Relaxed structures: BaAu4As2

The outermost plane of Au on both faces of a (100) film of BaAu4As2 was replaced by Cu, Ag or Hg. The film has 21 atoms in its cell. They relaxed, at the in-plane lattice that an earlier step gave it.

A (100) film of BaAu4As2, about 12 Å thick (on the ordered crystal's own axes), relaxed in PBEsol:
21
Lattice="6.1649 0 0 0 6.6127 0 0 0 24.3116" pbc="T T F"
Au 2.195 0 6.646
As 6.011 0 7.438
Ba 1.985 3.306 7.948
Au 5.036 1.968 8.669
Au 5.036 4.644 8.669
As 3.33 0 8.793
Au 0.905 0 9.764
Au 4.448 3.306 10.954
As 1.788 3.306 11.083
Ba 3.646 0 12.156
Au 0.564 1.359 12.156
Au 0.564 5.254 12.156
As 5.504 3.306 13.228
Au 2.844 3.306 13.358
Au 0.223 0 14.547
As 3.963 0 15.519
Au 2.257 1.968 15.643
Au 2.257 4.644 15.643
Ba 5.308 3.306 16.363
As 1.282 0 16.874
Au 5.098 0 17.666

A (100) film of BaAu4As2, about 12 Å thick (on the ordered crystal's own axes), relaxed in r2SCAN:
21
Lattice="6.1649 0 0 0 6.6127 0 0 0 24.3116" pbc="T T F"
Au 2.33 0 6.512
As 6.146 0 7.291
Ba 1.993 3.306 7.985
Au 5.069 1.964 8.403
Au 5.069 4.649 8.403
As 3.358 0 8.71
Au 0.926 0 9.711
Au 4.651 3.306 10.715
As 2.024 3.306 11.216
Ba 3.646 0 12.156
Au 0.564 1.371 12.156
Au 0.564 5.242 12.156
As 5.269 3.306 13.095
Au 2.642 3.306 13.597
Au 0.202 0 14.601
As 3.935 0 15.602
Au 2.224 1.964 15.908
Au 2.224 4.649 15.908
Ba 5.299 3.306 16.326
As 1.146 0 17.02
Au 4.962 0 17.799

A (100) film of BaAu4As2, about 12 Å thick (on the ordered crystal's own axes), with Cu for the outermost Au, relaxed in PBEsol:
21
Lattice="6.1649 0 0 0 6.6127 0 0 0 24.021" pbc="T T F"
As 4.858 0 6.429
Cu 0.969 0 7.349
Au 5.402 1.935 7.927
Au 5.402 4.677 7.927
Ba 2.274 3.306 8.202
As 3.099 0 8.269
Au 0.187 0 9.798
Au 5.449 3.306 10.211
As 2.54 3.306 11.407
Ba 3.646 0 12.011
Au 0.564 1.501 12.011
Au 0.564 5.112 12.011
As 4.753 3.306 12.614
Au 1.844 3.306 13.81
Au 0.941 0 14.223
As 4.194 0 15.752
Ba 5.019 3.306 15.819
Au 1.891 1.935 16.094
Au 1.891 4.677 16.094
Cu 0.159 0 16.672
As 2.435 0 17.592

A (100) film of BaAu4As2, about 12 Å thick (on the ordered crystal's own axes), with Cu for the outermost Au, relaxed in r2SCAN:
21
Lattice="6.1649 0 0 0 6.6127 0 0 0 24.021" pbc="T T F"
As 4.851 0 6.34
Cu 0.97 0 7.254
Au 5.446 1.94 7.836
Au 5.446 4.672 7.836
As 3.093 0 8.159
Ba 2.324 3.306 8.173
Au 0.238 0 9.753
Au 5.483 3.306 10.146
As 2.535 3.306 11.451
Ba 3.646 0 12.011
Au 0.564 1.48 12.011
Au 0.564 5.133 12.011
As 4.757 3.306 12.57
Au 1.81 3.306 13.875
Au 0.89 0 14.268
Ba 4.969 3.306 15.848
As 4.2 0 15.862
Au 1.847 1.94 16.185
Au 1.847 4.672 16.185
Cu 0.157 0 16.767
As 2.442 0 17.681

A (100) film of BaAu4As2, about 12 Å thick (on the ordered crystal's own axes), with Ag for the outermost Au, relaxed in PBEsol:
21
Lattice="6.1649 0 0 0 6.6127 0 0 0 24.021" pbc="T T F"
Ag 2.369 0 6.281
As 0.03 0 7.258
Ba 1.915 3.306 7.995
Au 5 1.955 8.244
Au 5 4.658 8.244
As 3.307 0 8.56
Au 0.915 0 9.627
Au 4.625 3.306 10.538
As 2.027 3.306 11.127
Ba 3.646 0 12.011
Au 0.564 1.378 12.011
Au 0.564 5.235 12.011
As 5.266 3.306 12.894
Au 2.668 3.306 13.483
Au 0.213 0 14.394
As 3.985 0 15.461
Au 2.293 1.955 15.777
Au 2.293 4.658 15.777
Ba 5.378 3.306 16.026
As 1.098 0 16.763
Ag 4.924 0 17.74

A (100) film of BaAu4As2, about 12 Å thick (on the ordered crystal's own axes), with Ag for the outermost Au, relaxed in r2SCAN:
21
Lattice="6.1649 0 0 0 6.6127 0 0 0 24.021" pbc="T T F"
Ag 2.423 0 6.239
As 0.007 0 7.134
Au 4.759 1.946 7.88
Au 4.759 4.667 7.88
Ba 1.623 3.306 8.23
As 3.188 0 8.599
Au 0.761 0 9.561
Au 4.528 3.306 10.208
As 2.135 3.306 11.449
Ba 3.646 0 12.011
Au 0.564 1.359 12.011
Au 0.564 5.253 12.011
As 5.158 3.306 12.572
Au 2.764 3.306 13.813
Au 0.367 0 14.46
As 4.105 0 15.422
Ba 5.67 3.306 15.791
Au 2.534 1.946 16.141
Au 2.534 4.667 16.141
As 1.121 0 16.887
Ag 4.87 0 17.782

A (100) film of BaAu4As2, about 12 Å thick (on the ordered crystal's own axes), with Hg for the outermost Au, relaxed in PBEsol:
21
Lattice="6.1649 0 0 0 6.6127 0 0 0 24.021" pbc="T T F"
Hg 4.323 0 5.503
As 0.624 0 7.271
Ba 2.2 3.306 7.913
As 3.1 0 8.179
Au 5.35 1.881 8.25
Au 5.35 4.732 8.25
Au 1.025 0 9.784
Au 4.731 3.306 10.451
As 2.14 3.306 11.135
Ba 3.646 0 12.011
Au 0.564 1.447 12.011
Au 0.564 5.166 12.011
As 5.153 3.306 12.886
Au 2.562 3.306 13.57
Au 0.103 0 14.237
As 4.193 0 15.842
Au 1.943 1.881 15.771
Au 1.943 4.732 15.771
Ba 5.093 3.306 16.108
As 0.504 0 16.75
Hg 2.97 0 18.518

A (100) film of BaAu4As2, about 12 Å thick (on the ordered crystal's own axes), with Hg for the outermost Au, relaxed in r2SCAN:
21
Lattice="6.1649 0 0 0 6.6127 0 0 0 24.021" pbc="T T F"
Hg 4.148 0 5.107
As 0.542 0 7.203
Ba 2.189 3.306 7.82
As 2.952 0 8.02
Au 5.354 1.903 8.193
Au 5.354 4.71 8.193
Au 1.016 0 9.755
Au 4.723 3.306 10.425
As 2.143 3.306 11.137
Ba 3.646 0 12.011
Au 0.564 1.437 12.011
Au 0.564 5.176 12.011
As 5.15 3.306 12.884
Au 2.57 3.306 13.596
Au 0.111 0 14.266
Au 1.938 1.903 15.828
Au 1.938 4.71 15.828
As 4.34 0 16.001
Ba 5.104 3.306 16.201
As 0.586 0 16.818
Hg 3.145 0 18.914
